Relaxed structures: LiSbS

In LiSbS, one S atom in 8 was replaced by O, Se or Bi. All runs used one cell of 24 atoms, in which the atoms and the lattice relaxed.

LiSbS (P21/m), relaxed in SG4 (VASP):
{"group": "P2_1/m", "cell": {"a": 4.384, "b": 4.334, "c": 7.031, "beta": 90.14}, "sites": [["Li", "2e", 0.2475, 0.75, 0.0025], ["S", "2e", 0.2518, 0.25, 0.8469], ["Sb", "2e", 0.2258, 0.25, 0.5006]]}

LiSbS (P21/m), relaxed in r2SCAN+D3(BJ)-ATM (our DFT code):
{"group": "P2_1/m", "cell": {"a": 4.444, "b": 4.368, "c": 7.073, "beta": 90.61}, "sites": [["Li", "2e", 0.2484, 0.75, 0.0033], ["S", "2e", 0.2491, 0.25, 0.849], ["Sb", "2e", 0.2184, 0.25, 0.5057]]}

LiSbS (P21/m), relaxed in HISS (our DFT code):
{"group": "P2_1/m", "cell": {"a": 4.485, "b": 4.365, "c": 7.123, "beta": 91.48}, "sites": [["Li", "2e", 0.2497, 0.75, 0.0048], ["S", "2e", 0.2443, 0.25, 0.8485], ["Sb", "2e", 0.2115, 0.25, 0.5106]]}

O substituting for S in LiSbS (P21/m), 1 in 8, relaxed in r2SCAN (our DFT code):
24
Lattice="0 8.7447 0 -8.9093 0 -0.028 4.3158 4.3724 6.9407" pbc="T T T"
Li -3.382 7.652 0.012
Li -5.561 1.332 0.106
Li -7.573 3.279 0.106
Li -5.561 5.227 0.106
Li -3.546 3.279 0.179
O -5.527 3.279 0.954
S -5.609 7.652 1.008
S -1.123 7.652 0.994
S -1.079 3.279 1.051
Sb -5.485 3.279 2.969
Sb -3.534 5.51 3.42
Sb -5.511 7.652 3.43
Sb -1.076 7.652 3.417
Sb -3.534 9.793 3.42
Sb -1.064 3.279 3.475
Sb 0.85 5.482 3.523
Sb 0.85 9.821 3.523
S -3.448 5.472 5.859
S -3.448 9.831 5.859
S 0.973 5.504 5.952
S 0.973 9.799 5.952
Li 3.224 5.495 6.899
Li 3.224 9.808 6.899
Li -3.471 12.024 6.896

O substituting for S in LiSbS (P21/m), 1 in 8, relaxed in PBEsol (our DFT code):
24
Lattice="0 8.6652 0 -8.7433 0 -0.0722 4.2699 4.3326 6.8968" pbc="T T T"
Li -3.316 7.582 -0.021
Li -5.45 1.311 0.094
Li -7.417 3.249 0.081
Li -5.45 5.188 0.094
Li -3.48 3.249 0.152
O -5.439 3.249 0.907
S -1.07 3.249 1.04
S -5.502 7.582 0.986
S -1.106 7.582 0.981
Sb -5.402 3.249 2.929
Sb -3.43 5.473 3.348
Sb -3.43 9.691 3.348
Sb -5.446 7.582 3.415
Sb -1.067 7.582 3.406
Sb -1.078 3.249 3.47
Sb 0.873 5.421 3.452
Sb 0.873 9.743 3.452
S -3.334 5.423 5.787
S -3.334 9.741 5.787
S 1.004 5.448 5.884
S 1.004 9.716 5.884
Li -3.368 11.915 6.807
Li 3.208 5.444 6.858
Li 3.208 9.72 6.858

O substituting for S in LiSbS (P21/m), 1 in 8, relaxed in r2SCAN+D3(BJ)-ATM (our DFT code):
24
Lattice="0 8.6907 0 -8.8214 0 -0.0606 4.2988 4.3453 6.8877" pbc="T T T"
Li -3.349 7.604 -0.014
Li -5.505 1.322 0.098
Li -7.491 3.259 0.094
Li -5.505 5.196 0.098
Li -3.514 3.259 0.167
O -5.482 3.259 0.935
S -1.079 3.259 1.03
S -5.555 7.604 0.976
S -1.117 7.604 0.97
Sb -5.434 3.259 2.948
Sb -1.057 3.259 3.45
Sb -3.477 5.478 3.361
Sb -5.46 7.604 3.393
Sb -1.061 7.604 3.387
Sb -3.477 9.731 3.361
Sb 0.867 5.444 3.466
Sb 0.867 9.764 3.466
S -3.379 5.442 5.793
S -3.379 9.767 5.793
S 0.993 5.471 5.89
S 0.993 9.738 5.89
Li 3.22 5.461 6.839
Li 3.22 9.748 6.839
Li -3.412 11.95 6.809

O substituting for S in LiSbS (P21/m), 1 in 8, relaxed in HSE06 (our DFT code):
24
Lattice="0 8.7013 0 -8.9213 0 -0.0108 4.3082 4.3506 6.9286" pbc="T T T"
Li -3.386 7.614 0.032
Li -5.57 1.338 0.106
Li -7.591 3.263 0.107
Li -5.57 5.188 0.106
Li -3.556 3.263 0.187
O -5.528 3.263 0.963
S -1.075 3.263 1.048
S -5.617 7.614 1.008
S -1.123 7.614 1.005
Sb -5.489 3.263 2.969
Sb -3.551 5.477 3.431
Sb -5.507 7.614 3.418
Sb -1.076 7.614 3.42
Sb -3.551 9.75 3.431
Sb -1.056 3.263 3.462
Sb 0.84 5.457 3.535
Sb 0.84 9.77 3.535
S -3.475 5.442 5.86
S -3.475 9.785 5.86
S 0.96 5.476 5.955
S 0.96 9.751 5.955
Li 3.212 5.466 6.89
Li 3.212 9.762 6.89
Li -3.493 11.964 6.909

O substituting for S in LiSbS (P21/m), 1 in 8, relaxed in HISS (our DFT code):
24
Lattice="0 8.6718 0 -8.9316 0 -0.0034 4.3075 4.3359 6.8965" pbc="T T T"
Li -3.391 7.588 0.036
Li -5.578 1.342 0.114
Li -7.599 3.252 0.123
Li -5.578 5.162 0.114
Li -3.562 3.252 0.204
O -5.531 3.252 0.988
S -1.074 3.252 1.046
S -5.625 7.588 1.006
S -1.123 7.588 0.999
Sb -5.483 3.252 2.979
Sb -1.042 3.252 3.442
Sb -3.571 5.457 3.421
Sb -5.497 7.588 3.397
Sb -1.066 7.588 3.395
Sb -3.571 9.719 3.421
Sb 0.825 5.44 3.524
Sb 0.825 9.736 3.524
S -3.485 5.425 5.83
S -3.485 9.751 5.83
S 0.951 5.461 5.926
S 0.951 9.714 5.926
Li 3.208 5.449 6.847
Li 3.208 9.727 6.847
Li -3.502 11.924 6.882

Se substituting for S in LiSbS (P21/m), 1 in 8, relaxed in r2SCAN (our DFT code):
24
Lattice="0 8.8101 0 -9.0111 0 -0.014 4.3517 4.405 7.2036" pbc="T T T"
Li -7.892 7.709 0.031
Li -3.374 7.709 0.027
Se -5.651 3.304 1.091
S -1.141 3.304 1.085
S -5.629 7.709 1.083
S -1.131 7.709 1.094
Sb -1.036 3.304 3.52
Sb -5.545 7.709 3.519
Sb -1.037 7.709 3.532
Sb -5.555 3.304 3.641
Sb -3.626 5.49 3.676
Sb 0.9 5.506 3.662
Sb -3.626 9.927 3.676
Sb 0.9 9.912 3.662
S -3.527 5.508 6.112
S 0.98 5.501 6.099
S -3.527 9.909 6.112
S 0.98 9.917 6.099
Li -1.271 5.448 7.119
Li -1.271 9.969 7.119
Li 3.229 5.499 7.181
Li -3.603 7.709 7.18
Li 1.016 7.709 7.179
Li 3.229 9.919 7.181

Se substituting for S in LiSbS (P21/m), 1 in 8, relaxed in PBEsol (our DFT code):
24
Lattice="0 8.7222 0 -8.8344 0 -0.0627 4.3054 4.3611 7.1617" pbc="T T T"
Li -7.742 7.632 -0.024
Li -3.312 7.632 -0.003
S -5.529 7.632 1.046
Se -5.554 3.271 1.069
S -1.13 3.271 1.075
S -1.119 7.632 1.083
Sb -1.026 3.271 3.511
Sb -5.444 7.632 3.483
Sb -1.034 7.632 3.523
Sb -5.462 3.271 3.623
Sb -3.501 5.429 3.591
Sb 0.938 5.454 3.604
Sb -3.501 9.835 3.591
Sb 0.938 9.81 3.604
S 1.009 5.448 6.044
S -3.408 5.454 6.03
S -3.408 9.81 6.03
S 1.009 9.815 6.044
Li -1.203 5.395 7.057
Li 3.208 5.445 7.144
Li -3.501 7.632 7.078
Li 1.029 7.632 7.108
Li 3.208 9.819 7.144
Li -1.203 9.869 7.057

Se substituting for S in LiSbS (P21/m), 1 in 8, relaxed in SG4 (VASP):
24
Lattice="0 8.6833 0 -8.776 0 -0.0839 4.2942 4.3417 7.144" pbc="T T T"
Li -7.693 7.598 -0.042
Li -3.293 7.598 -0.01
S -5.499 7.598 1.042
Se -5.523 3.256 1.066
S -1.129 3.256 1.078
S -1.117 7.598 1.09
Sb -1.024 3.256 3.514
Sb -3.453 5.409 3.547
Sb -5.415 7.598 3.479
Sb -1.029 7.598 3.529
Sb -3.453 9.787 3.547
Sb -5.427 3.256 3.624
Sb 0.958 5.426 3.57
Sb 0.958 9.769 3.57
S -3.364 5.429 5.986
S 1.023 5.422 6.01
S -3.364 9.767 5.986
S 1.023 9.773 6.01
Li -1.177 5.371 7.026
Li -3.462 7.598 7.039
Li -1.177 9.825 7.026
Li 3.204 5.42 7.124
Li 1.036 7.598 7.073
Li 3.204 9.776 7.124

Se substituting for S in LiSbS (P21/m), 1 in 8, relaxed in r2SCAN+D3(BJ)-ATM (our DFT code):
24
Lattice="0 8.7461 0 -8.9166 0 -0.0509 4.3357 4.3731 7.16" pbc="T T T"
Li -7.812 7.653 -0.004
Li -3.342 7.653 0.013
Se -5.598 3.28 1.061
S -1.137 3.28 1.072
S -5.577 7.653 1.054
S -1.126 7.653 1.083
Sb -1.026 3.28 3.502
Sb -5.486 7.653 3.486
Sb -1.025 7.653 3.515
Sb -5.493 3.28 3.605
Sb -3.558 5.451 3.613
Sb 0.918 5.464 3.616
Sb 0.918 9.842 3.616
Sb -3.558 9.854 3.613
S -3.453 5.467 6.044
S 1.006 5.459 6.049
S -3.453 9.839 6.044
S 1.006 9.846 6.049
Li -1.225 5.408 7.057
Li 3.227 5.459 7.136
Li -3.538 7.653 7.098
Li 1.032 7.653 7.115
Li 3.227 9.847 7.136
Li -1.225 9.898 7.057

Se substituting for S in LiSbS (P21/m), 1 in 8, relaxed in HSE06 (our DFT code):
24
Lattice="0 8.7692 0 -9.0182 0 0.0079 4.3377 4.3846 7.1906" pbc="T T T"
Li -3.374 7.673 0.039
Li -7.895 7.673 0.054
Se -5.651 3.288 1.104
S -1.138 3.288 1.083
S -5.627 7.673 1.093
S -1.126 7.673 1.09
Sb -1.04 3.288 3.511
Sb -5.551 7.673 3.521
Sb -1.039 7.673 3.518
Sb -5.563 3.288 3.645
Sb -3.646 5.464 3.696
Sb 0.883 5.479 3.669
Sb -3.646 9.882 3.696
Sb 0.883 9.867 3.669
S -3.55 5.483 6.123
S 0.958 5.476 6.098
S -3.55 9.863 6.123
S 0.958 9.87 6.098
Li -1.291 5.421 7.115
Li -1.291 9.925 7.115
Li 3.213 5.474 7.164
Li -3.623 7.673 7.193
Li 1.002 7.673 7.18
Li 3.213 9.872 7.164

Se substituting for S in LiSbS (P21/m), 1 in 8, relaxed in HISS (our DFT code):
24
Lattice="0 8.7396 0 -9.0246 0 0.0166 4.3339 4.3698 7.1603" pbc="T T T"
Li -7.966 3.277 0.016
Li -7.899 7.647 0.069
Li -3.375 7.647 0.05
Se -5.655 3.277 1.106
S -1.137 3.277 1.087
S -5.629 7.647 1.102
S -1.125 7.647 1.095
Sb -1.032 3.277 3.495
Sb -5.546 7.647 3.511
Sb -1.031 7.647 3.504
Sb -5.558 3.277 3.627
Sb -3.664 5.446 3.692
Sb 0.868 5.461 3.66
Sb -3.664 9.849 3.692
Sb 0.868 9.833 3.66
S -3.562 5.464 6.099
S 0.951 5.457 6.068
S -3.562 9.83 6.099
S 0.951 9.838 6.068
Li -1.3 5.401 7.083
Li 3.207 5.455 7.129
Li 3.207 9.839 7.129
Li -1.3 9.893 7.083
Li 0.998 7.647 7.159

Bi substituting for S in LiSbS (P21/m), 1 in 8, spin-polarized, relaxed in r2SCAN (our DFT code):
24
Lattice="0 8.7773 0 -9.1885 0 -0.0241 4.4468 4.3886 7.2917" pbc="T T T"
Li -3.385 7.68 0.03
Li -8.031 7.68 0.075
S -1.296 3.291 1.105
S -5.679 7.68 1.094
S -1.125 7.68 1.082
Bi -6.034 3.291 1.261
Sb -0.994 3.291 3.527
Sb -5.599 7.68 3.538
Sb -0.995 7.68 3.527
Sb 0.964 5.491 3.671
Sb 0.964 9.869 3.671
Sb -3.683 5.433 3.78
Sb -3.683 9.928 3.78
Sb -5.583 3.291 4.045
S 1.006 5.495 6.135
S 1.006 9.866 6.135
S -3.516 5.549 6.236
S -3.516 9.811 6.236
Li -1.228 5.266 6.965
Li -1.228 10.094 6.965
Li -3.963 7.68 7.197
Li 1.001 7.68 7.235
Li 3.295 5.466 7.252
Li 3.295 9.895 7.252

Bi substituting for S in LiSbS (P21/m), 1 in 8, spin-polarized, relaxed in PBEsol (our DFT code):
24
Lattice="0 8.7021 0 -8.9582 0 -0.1527 4.4375 4.351 7.2173" pbc="T T T"
Li -7.814 7.614 -0.066
S -5.539 7.614 0.985
S -1.111 7.614 1.016
S -1.302 3.263 1.07
Bi -5.999 3.263 1.299
Sb -5.465 7.614 3.422
Sb -0.961 3.263 3.486
Sb 1.034 5.449 3.535
Sb -0.971 7.614 3.458
Sb 1.034 9.78 3.535
Sb -3.484 5.392 3.603
Sb -3.484 9.837 3.603
Sb -5.356 3.263 4.06
S 1.101 5.465 6.014
S 1.101 9.763 6.014
S -3.29 5.514 6.067
S -3.29 9.715 6.067
Li -1.079 5.266 6.89
Li -3.803 7.614 6.921
Li -1.079 9.962 6.89
Li 1.04 7.614 7.096
Li 1.134 11.965 7.145
Li 3.324 5.422 7.159
Li 3.324 9.807 7.159

Bi substituting for S in LiSbS (P21/m), 1 in 8, spin-polarized, relaxed in r2SCAN+D3(BJ)-ATM (our DFT code):
24
Lattice="0 8.7104 0 -9.0909 0 -0.0759 4.4408 4.3552 7.2333" pbc="T T T"
Li -7.942 7.622 0.021
Li -3.349 7.622 0.005
S -5.626 7.622 1.048
S -1.3 3.266 1.092
S -1.119 7.622 1.06
Bi -5.995 3.266 1.232
Sb -0.981 3.266 3.507
Sb -5.543 7.622 3.485
Sb -0.985 7.622 3.498
Sb 0.984 5.453 3.609
Sb 0.984 9.79 3.609
Sb -3.605 5.396 3.689
Sb -3.605 9.847 3.689
Sb -5.496 3.266 4.005
S -3.425 5.511 6.141
S 1.05 5.457 6.069
S -3.425 9.732 6.141
S 1.05 9.786 6.069
Li -1.165 5.235 6.889
Li -1.165 10.008 6.889
Li -3.894 7.622 7.083
Li 3.307 5.425 7.183
Li 1.019 7.622 7.16
Li 3.307 9.818 7.183

Bi substituting for S in LiSbS (P21/m), 1 in 8, spin-polarized, relaxed in HSE06 (our DFT code):
24
Lattice="0 8.7538 0 -9.1847 0 0.0098 4.4181 4.3769 7.2655" pbc="T T T"
Li -3.372 7.66 0.038
Li -8.023 7.66 0.107
S -1.305 3.283 1.11
S -5.661 7.66 1.111
S -1.113 7.66 1.081
Bi -6.058 3.283 1.284
Sb -0.991 3.283 3.525
Sb -0.986 7.66 3.517
Sb -5.594 7.66 3.551
Sb 0.948 5.474 3.67
Sb 0.948 9.845 3.67
Sb -3.7 5.419 3.802
Sb -3.7 9.9 3.802
Sb -5.59 3.283 4.06
S 0.979 5.479 6.124
S 0.979 9.84 6.124
S -3.547 5.532 6.249
S -3.547 9.787 6.249
Li -1.252 5.236 6.929
Li -1.252 10.084 6.929
Li 3.263 5.451 7.236
Li -4.014 7.66 7.201
Li 0.962 7.66 7.228
Li 3.263 9.868 7.236

Bi substituting for S in LiSbS (P21/m), 1 in 8, spin-polarized, relaxed in HISS (our DFT code):
24
Lattice="0 8.7149 0 -9.2161 0 0.0213 4.4242 4.3575 7.2376" pbc="T T T"
Li -8.052 7.626 0.127
Li -3.384 7.626 0.056
S -1.301 3.268 1.118
S -5.68 7.626 1.126
S -1.116 7.626 1.09
Bi -6.073 3.268 1.278
Sb -0.982 3.268 3.514
Sb -5.602 7.626 3.549
Sb -0.988 7.626 3.508
Sb 0.93 5.455 3.667
Sb 0.93 9.796 3.667
Sb -3.728 5.396 3.798
Sb -3.728 9.855 3.798
Sb -5.6 3.268 4.036
S 0.971 5.451 6.099
S 0.971 9.8 6.099
S -3.571 5.505 6.225
S -3.571 9.746 6.225
Li -1.268 5.209 6.895
Li -1.268 10.042 6.895
Li 3.263 5.425 7.199
Li -4.032 7.626 7.194
Li 0.961 7.626 7.215
Li 3.263 9.826 7.199
